Relaxed structures: HfTiC2

The amount of Nb in HfTiC2 was varied, by putting it in place of one Ti atom in cells of 32 and 16 atoms. In each cell the atoms and the lattice relaxed.

HfTiC2 (C2/m), relaxed in PBEsol (VASP):
{"group": "C2/m", "cell": {"a": 10.464, "b": 3.161, "c": 5.461, "beta": 99.9}, "sites": [["C", "2a", 0, 0, 0], ["C", "2d", 0, 0.5, 0.5], ["C", "4i", 0.2474, 0.5, 0.2626], ["Hf", "4i", 0.1253, 0.5, 0.8722], ["Ti", "4i", 0.1249, 0, 0.3775]]}

HfTiC2 (C2/m), relaxed in LAK (VASP):
{"group": "C2/m", "cell": {"a": 10.607, "b": 3.203, "c": 5.536, "beta": 99.94}, "sites": [["C", "2a", 0, 0, 0], ["C", "2d", 0, 0.5, 0.5], ["C", "4i", 0.2478, 0.5, 0.2617], ["Hf", "4i", 0.1248, 0.5, 0.8721], ["Ti", "4i", 0.1255, 0, 0.378]]}

Nb substituting for Ti in HfTiC2 (C2/m), 12.5% Nb, relaxed in PBEsol (VASP):
32
Lattice="-5.2405 -4.7488 -0.0033 -4.2908 1.5828 -5.391 6.1903 -1.5833 -5.3851" pbc="T T T"
Hf 0.46 -1.588 -10.093
C -0.989 -3.16 -9.37
Nb -2.392 -4.749 -8.743
Ti -2.392 -1.573 -8.744
C -3.822 -3.156 -8.08
C 1.417 -1.593 -8.077
Ti 0.005 -3.161 -7.419
Ti -0.012 0.001 -7.419
C -1.393 -4.749 -6.789
C -6.634 -3.167 -6.808
C -1.394 -1.582 -6.805
Hf -2.859 -3.161 -6.069
Hf 2.381 -1.588 -6.066
Hf -2.854 -0.003 -6.086
C 0.949 -3.168 -5.389
C -4.29 -1.581 -5.391
C 0.95 -0.001 -5.387
Hf -0.492 -4.744 -4.701
Hf -5.715 -3.167 -4.709
Hf -0.483 -1.583 -4.701
C -1.947 -3.165 -3.974
C 3.293 -1.583 -3.971
C -1.938 -0.008 -3.981
Ti -3.34 -4.749 -3.357
Ti -3.337 -1.594 -3.356
C -4.764 -3.167 -2.699
C 0.475 -1.583 -2.696
Ti -0.952 -3.166 -2.036
Ti -0.944 -0.007 -2.032
C -2.344 -1.583 -1.417
Hf -3.804 -3.163 -0.7
C -0.004 0 -0.011

Nb substituting for Ti in HfTiC2 (C2/m), 25% Nb, relaxed in PBEsol (VASP):
16
Lattice="-5.2491 1.5834 -0.0028 0.9525 3.17 -5.4014 0.9512 -3.1678 -5.4003" pbc="T T T"
C -0.989 -0.007 -9.39
Nb -2.395 1.586 -8.763
Ti -0.004 -0.004 -7.435
C -1.393 1.584 -6.808
Hf -2.861 0 -6.091
Hf -2.861 3.17 -6.092
C -4.296 1.584 -5.405
Hf -0.483 -1.579 -4.72
Hf -0.488 1.581 -4.715
C -1.942 0.008 -3.99
Ti -3.344 1.584 -3.363
C 0.469 -1.575 -2.698
C 0.469 1.576 -2.696
Ti -0.946 0.005 -2.037
C -2.349 1.586 -1.42
C -0.005 0 -0.01

Nb substituting for Ti in HfTiC2 (C2/m), 25% Nb, relaxed in LAK (VASP):
16
Lattice="-5.3234 1.6039 -0.0021 0.9675 3.2139 -5.4783 0.9647 -3.211 -5.4771" pbc="T T T"
C -0.994 -0.009 -9.53
Nb -2.421 1.608 -8.886
Ti -0.006 -0.004 -7.538
C -1.416 1.605 -6.895
Hf -2.907 -0.002 -6.179
Hf -2.905 3.213 -6.18
C -4.356 1.605 -5.482
Hf -0.484 -1.6 -4.788
Hf -0.489 1.601 -4.781
C -1.962 0.01 -4.054
Ti -3.386 1.605 -3.411
C 0.474 -1.593 -2.735
C 0.474 1.594 -2.733
Ti -0.964 0.006 -2.065
C -2.387 1.607 -1.433
C -0.007 0 -0.015
